Crystal record: Zn3Sn3Se2Te4 (C2/m)

This crystal was derived from Pb3Sn3Se2Te4 (C2/m; itself made from PbSnTe2 by substitution) by replacing Pb by Zn.

Method
The geometry is from PBEsol (VASP, 450 eV cutoff) under symmetry constraints. Single-point runs followed with r2SCAN (VASP). Values from the machine-learned potential PET-MAD-S 1.6 follow a separate relaxation.

Computing times, on virtual CPUs of a shared Intel Xeon server
Method | k-points | One run
PBEsol (VASP) | 7×4×7 | 3 min on 6 CPUs
r2SCAN (VASP) | 7×4×7 | 3.6 min on 12 CPUs
TM (VASP) | 7×4×7 | 4 min on 12 CPUs
HSE06 (VASP) | 4×2×4 | 16 min on 16 CPUs
PET-MAD-S 1.6 | n/a | under 1 s on 1 CPU
One run is the wall time to compute the 12-atom cell from scratch, at fixed geometry with those k-points, plus any analysis of its bands, orbitals and charges, which differs between methods.

A machine-learned potential finds that this structure, once disturbed, distorts and gains at least 64 meV per atom. The density of states is a broadened average over interpolated bands, and can be 20% or more from the value at the Fermi level itself.

Structure
data_Zn3Sn3Se2Te4
_symmetry_space_group_name_H-M 'C2/m'
_symmetry_Int_Tables_number 12
_cell_length_a 18.053
_cell_length_b 4.141
_cell_length_c 8.332
_cell_angle_alpha 90
_cell_angle_beta 104.21
_cell_angle_gamma 90
loop_
_atom_site_label
_atom_site_fract_x
_atom_site_fract_y
_atom_site_fract_z
Se1 0.1737 0 0.0601
Sn1 0 0 0
Sn2 0.6662 0 0.328
Te1 0.1619 0 0.5936
Te2 0.4874 0 0.2627
Zn1 0.3249 0 0.1346
Zn2 0 0 0.5

Stability
At 0 K, PET-MAD-S 1.6 finds it unstable, with imaginary vibration at the zone centre (down to 87i cm⁻¹).

Properties
Method | Formation energy (eV/atom) | Volume per atom (Å³) | Bulk modulus (GPa) | Density of states within 0.4 eV of E_F (states/eV per atom)
PBEsol | −0.263 | 25.16 | n/a | 0.26
PET-MAD-S 1.6 | −0.333 | 27.59 | 30 | n/a
r2SCAN | n/a | n/a | n/a | 0.22

It has no band gap in PBEsol.